Crystal record: La2Ni2SiP (P-6m2)

La2Ni2SiP was derived from La2Ni2AsP (P-6m2) by replacing As by Si.

Structure relaxed by r2SCAN in a DFT program. Relaxed separately: the hybrid HSE06.

Computing times, on virtual CPUs of a shared Intel Xeon server
Method | k-points | One run
r2SCAN | 11×11×5 | 85 s on 1 CPU
HSE06 | 9×9×4 | 2 min on 4 CPUs
HISS | 9×9×4 | 2 min on 4 CPUs
PBEsol+DMFT (w2dynamics) | 14×14×6 | not given
One run is the wall time to compute the 6-atom cell from scratch, at fixed geometry with those k-points, plus any analysis of its bands, orbitals and charges, which differs between methods. DMFT's k-points and times are for primitive cells, which can have fewer atoms, and one run covers its bands and all the iterations of its loop.

The properties listed below are for a state with no moment on Ni. The formation energy's elemental references include orthorhombic P. The plasma energy is the unscreened one, from the bands' slopes on the Fermi surface, which was sampled on a fine grid of its own, and not on the k-mesh. It is not the plasmon's energy, which is shifted by transitions between bands. Among metals that have been measured, Drude fits to optical data mostly come within 10% of such values for simple and noble metals. They are up to about 40% lower for transition metals and their compounds, and lower still for strongly correlated ones. The mean over directions is a root mean square, and can be far from the value in any one direction: here the values in the basal plane and along c differ by a factor of up to 5.6. In so anisotropic a metal, the value for the direction that conducts least is rough, and can be off twofold or more. The resistivity is only the part that phonons cause in a perfect, ordered crystal, by the Boltzmann equation with harmonic phonons and no thermal expansion. In tests, half of 74 compounds measured 1.1 to 2 times r2SCAN's value, or 1.2 to 2.1 times PBEsol's, in part from their defects. A quarter measured more, carbides often several times as much, and a few about a third less than was computed. The mean over directions is the inverse of the mean conductivity, and is near a polycrystal's value. HSE06 tends to make a metal's bands too wide and its moments too large, so a GGA is often nearer to measurement.

data_La2Ni2SiP
_symmetry_space_group_name_H-M 'P-6m2'
_symmetry_Int_Tables_number 187
_cell_length_a 4.033
_cell_length_b 4.033
_cell_length_c 8.466
_cell_angle_alpha 90
_cell_angle_beta 90
_cell_angle_gamma 120
loop_
_atom_site_label
_atom_site_fract_x
_atom_site_fract_y
_atom_site_fract_z
P1 0.6667 0.3333 0
Ni1 0.3333 0.6667 0
Ni2 0.6667 0.3333 0.5
Si1 0.3333 0.6667 0.5
La1 0 0 0.2453

Formation energy (eV/atom): r2SCAN gives −1.004, HSE06 gives −1.023
Volume per atom (Å³): r2SCAN gives 19.87, HSE06 gives 19.76
Resistivity from phonons at 300 K (mean over directions), in μΩ cm: r2SCAN gives 43.2
Drude plasma energy (mean over directions), in eV: r2SCAN gives 2.96

It has no band gap in r2SCAN. It has none in HSE06 or HISS either. Dynamical mean-field theory (PBEsol+DMFT in w2dynamics; U = 8.5 eV and J = 0.93 eV on Ni d; a static U of 2 eV on P p; no 4f states) describes the paramagnet at 600 K. Such results depend on U and J, and some true Mott insulators stay metals. The paramagnet is a Fermi liquid. It has a mass enhancement of 1.2 and no large unscreened d moment.

At 0 K, r2SCAN finds no imaginary vibration in a supercell of 192 atoms.